Relaxed structures: CsVSe3

Films of CsVSe3 with (110) faces were cut to different thicknesses. Each has the bulk's composition, and bare surfaces. Indices refer to the conventional cell of the ordered crystal (C2221). The in-plane lattice was held at the bulk's, and all atoms relaxed.

The (110) surface of CsVSe3 (C2221), 6.5 Å film, relaxed in r2SCAN:
10
Lattice="5.7502 0 0 0 7.6869 0 0 0 17.1654" pbc="T T F"
Se 1.264 1.855 6.576
Cs 1.494 5.644 6.607
Se 4.433 0.184 7.492
Se 4.321 3.574 7.597
V 2.864 1.714 8.208
V 5.739 2.06 8.957
Se 1.446 0.2 9.569
Se 1.558 3.59 9.673
Se 4.14 1.919 10.59
Cs 4.369 5.817 10.558

The (110) surface of CsVSe3 (C2221), 6.5 Å film, relaxed in PBEsol:
10
Lattice="5.6403 0 0 0 7.5009 0 0 0 17.1654" pbc="T T F"
Se 1.177 1.795 6.598
Cs 1.483 5.483 6.648
Se 4.399 0.167 7.49
Se 4.239 3.523 7.597
V 2.802 1.664 8.21
V 5.623 2.019 8.956
Se 1.419 0.16 9.568
Se 1.579 3.516 9.676
Cs 4.303 5.701 10.517
Se 3.997 1.888 10.568

The (110) surface of CsVSe3 (C2221), 12.9 Å film, relaxed in r2SCAN:
20
Lattice="5.7502 0 0 0 7.6869 0 0 0 23.6228" pbc="T T F"
Se 1.271 1.844 6.483
Cs 1.492 5.636 6.537
Se 4.435 0.168 7.414
Se 4.322 3.566 7.506
V 2.869 1.697 8.12
V 0 2.056 8.843
Se 1.442 0.18 9.467
Se 1.567 3.585 9.561
Se 4.167 1.903 10.499
Cs 4.312 5.792 10.66
Cs 1.437 1.756 12.963
Se 1.291 5.646 13.124
Se 4.442 3.963 14.062
Se 4.317 7.368 14.156
V 2.875 5.493 14.78
V 5.744 5.851 15.503
Se 1.447 3.982 16.117
Se 1.56 7.381 16.208
Cs 4.367 1.913 17.086
Se 4.146 5.705 17.139

The (110) surface of CsVSe3 (C2221), 12.9 Å film, relaxed in PBEsol:
20
Lattice="5.6403 0 0 0 7.5009 0 0 0 23.6228" pbc="T T F"
Se 1.19 1.803 6.598
Cs 1.483 5.488 6.658
Se 4.404 0.166 7.503
Se 4.241 3.529 7.594
V 2.811 1.66 8.215
V 5.635 2.031 8.935
Se 1.412 0.15 9.554
Se 1.585 3.531 9.656
Se 4.032 1.887 10.571
Cs 4.229 5.69 10.663
Cs 1.408 1.676 12.96
Se 1.212 5.479 13.052
Se 4.405 3.835 13.967
Se 4.232 7.216 14.069
V 2.815 5.335 14.687
V 5.631 5.705 15.408
Se 1.421 3.837 16.029
Se 1.583 7.2 16.12
Cs 4.304 1.878 16.965
Se 4.01 5.562 17.025

The (110) surface of CsVSe3 (C2221), 19.4 Å film, relaxed in r2SCAN:
30
Lattice="5.7502 0 0 0 7.6869 0 0 0 30.0803" pbc="T T F"
Se 1.27 1.805 6.397
Cs 1.492 5.599 6.449
Se 4.435 0.13 7.329
Se 4.322 3.529 7.42
V 2.87 1.662 8.032
V 0.001 2.018 8.759
Se 1.442 0.146 9.381
Se 1.567 3.55 9.474
Se 4.165 1.871 10.413
Cs 4.314 5.759 10.582
Cs 1.435 1.737 12.889
Se 1.304 5.622 13.027
Se 4.45 3.94 13.993
Se 4.311 7.356 14.065
V 2.874 5.457 14.697
V 5.75 5.866 15.383
Se 1.435 3.966 16.015
Se 1.574 7.383 16.087
Se 4.179 5.701 17.053
Cs 4.31 1.898 17.191
Cs 1.438 5.564 19.498
Se 1.29 1.764 19.668
Se 4.442 0.086 20.606
Se 4.317 3.489 20.699
V 2.876 1.618 21.322
V 5.745 1.973 22.049
Se 1.447 0.107 22.661
Se 1.56 3.506 22.751
Cs 4.367 5.724 23.631
Se 4.145 1.831 23.684

The (110) surface of CsVSe3 (C2221), 19.4 Å film, relaxed in PBEsol:
30
Lattice="5.6403 0 0 0 7.5009 0 0 0 30.0803" pbc="T T F"
Se 1.19 1.743 6.591
Cs 1.484 5.433 6.655
Se 4.406 0.112 7.502
Se 4.243 3.473 7.591
V 2.811 1.608 8.208
V 5.636 1.977 8.933
Se 1.414 0.101 9.55
Se 1.587 3.48 9.647
Se 4.033 1.841 10.569
Cs 4.23 5.644 10.673
Cs 1.405 1.667 12.964
Se 1.228 5.469 13.047
Se 4.411 3.828 13.99
Se 4.227 7.216 14.065
V 2.818 5.322 14.695
V 5.638 5.727 15.386
Se 1.407 3.833 16.015
Se 1.591 7.221 16.09
Se 4.048 5.58 17.034
Cs 4.225 1.881 17.116
Cs 1.41 5.404 19.407
Se 1.213 1.707 19.512
Se 4.407 0.068 20.433
Se 4.234 3.447 20.53
V 2.816 1.571 21.147
V 5.631 1.939 21.872
Se 1.423 0.075 22.49
Se 1.586 3.436 22.578
Cs 4.304 5.616 23.425
Se 4.01 1.805 23.489
